Crystal record: Ag4Zn2Si2Se3S5 (P1)

Ag4Zn2Si2Se3S5 was modelled from Ag2ZnSiS4 (Pc) by replacing 37.5% of the S by Se in an ordered pattern.

Structure relaxed by PBEsol in a DFT program. Also run on that structure: the hybrid HSE06. Relaxed separately: r2SCAN.

Computing times, on virtual CPUs of a shared AMD EPYC server
Method | k-points | One run
PBEsol | 5×4×3 | 2.7 min on 1 CPU
r2SCAN | 5×4×3 | 2.1 min on 1 CPU
HSE06 | 3×2×2 | 1.9 min on 2 CPUs
DD-r2SCANH | 3×2×2 | 1.7 min on 2 CPUs
One run is the wall time to compute the 16-atom cell from scratch, at fixed geometry with those k-points, plus any analysis of its bands, orbitals and charges, which differs between methods. One run of DD-r2SCANH leaves out the run for its permittivity.

The formation energy's elemental references include the S8 molecule.

The crystal is triclinic (P1). Its primitive cell in POSCAR format:
Ag4Zn2Si2Se3S5
1.0
6.4461 0.0117 0.0023
0.012 6.6934 0.0292
-6.3816 0.0234 7.9292
Si S Se Zn Ag
2 5 3 2 4
Direct
0.5106 0.1845 0.5093
0.5102 0.822 0.0088
0.8516 0.2046 0.5178
0.8528 0.8129 0.0185
0.5981 0.3114 0.7319
0.5983 0.6866 0.23
0.3938 0.128 0.9969
0.3966 0.8605 0.5046
0.1629 0.3408 0.2661
0.1714 0.6594 0.77
0.2641 0.3042 0.7597
0.2588 0.6912 0.2528
0.0012 0.1434 0.9888
0.9764 0.8665 0.4854
0.7454 0.3294 0.25
0.7772 0.6545 0.7738

At 0 K, PBEsol finds no imaginary vibration at the zone centre.

Band gap (eV): PBEsol gives 1.35, HSE06 gives 2.60, r2SCAN gives 1.93
Formation energy (eV/atom): PBEsol gives −0.457, r2SCAN gives −0.572
Volume per atom (Å³): PBEsol gives 21.39, r2SCAN gives 22.07
Mean static permittivity: PBEsol gives 10.0, r2SCAN gives 9.1
Bulk modulus (GPa): PBEsol gives 67, r2SCAN gives 62

In PBEsol the gap is nearly direct; the valence edge is mainly Se p, S p and Ag d.